Crystal record: TiMoGe2 (P-6m2)

This crystal was built from WMoGe2 (P-6m2; itself made from WC by substitution) by replacing W by Ti.

The DFT code relaxed the cell in PBEsol, with the DFT code's soft PAW datasets, plane waves to 420 eV, Gaussian smearing of 0.1 eV. A copy was also relaxed with the machine-learned potential PET-OMat-S.

Computing times, on virtual CPUs of a shared Intel Xeon (Granite Rapids) server
Method | k-points | One run
PBEsol | 13×13×5 | 30 s on 1 CPU
r2SCAN | 13×13×5 | 17 s on 1 CPU
PET-OMat-S | n/a | under 1 s on 1 CPU
One run is the wall time to compute the 4-atom cell from scratch, at fixed geometry with those k-points, plus any analysis of its bands, orbitals and charges, which differs between methods.

The plasma energy is the unscreened one, from the bands' slopes on the Fermi surface, which was sampled on a fine grid of its own, and not on the k-mesh. It is not the plasmon's energy, which is shifted by transitions between bands. Among metals that have been measured, Drude fits to optical data mostly come within 10% of such values for simple and noble metals. They are up to about 40% lower for transition metals and their compounds, and lower still for strongly correlated ones. The mean over directions is a root mean square, and can be far from the value in any one direction: here the values in the basal plane and along c differ by a factor of up to 1.6. The resistivity is only the part that phonons cause in a perfect, ordered crystal, by the Boltzmann equation with harmonic phonons and no thermal expansion. In tests, half of 39 compounds measured 1.2 to 2 times PBEsol's, in part from their defects. A third measured more, carbides often several times as much, and a few somewhat less. The mean over directions is the inverse of the mean conductivity, and is near a polycrystal's value.

The crystal is hexagonal (P-6m2). Its primitive cell in POSCAR format:
TiMoGe2
1.0
2.9953 0 0
-1.4977 2.594 0
0 0 7.9945
Ge Mo Ti
2 1 1
Direct
0.6667 0.3333 0.2558
0.6667 0.3333 0.7442
0 0 0.5
0 0 0

Method | Formation energy (eV/atom) | Volume per atom (Å³) | Resistivity from phonons at 300 K (mean over directions), in μΩ cm | Drude plasma energy (mean over directions), in eV
PBEsol | −0.314 | 15.53 | 17.2 | 4.54
PET-OMat-S | −0.240 | 16.26 | n/a | n/a

It has no band gap in PBEsol, and the states at the Fermi level are mainly Mo d and Ti d. r2SCAN in a DFT program disagrees on the resistivity from phonons at 300 K (mean over directions), giving 22.8 μΩ cm.

At 0 K, PBEsol finds no imaginary vibration in a supercell of 72 atoms.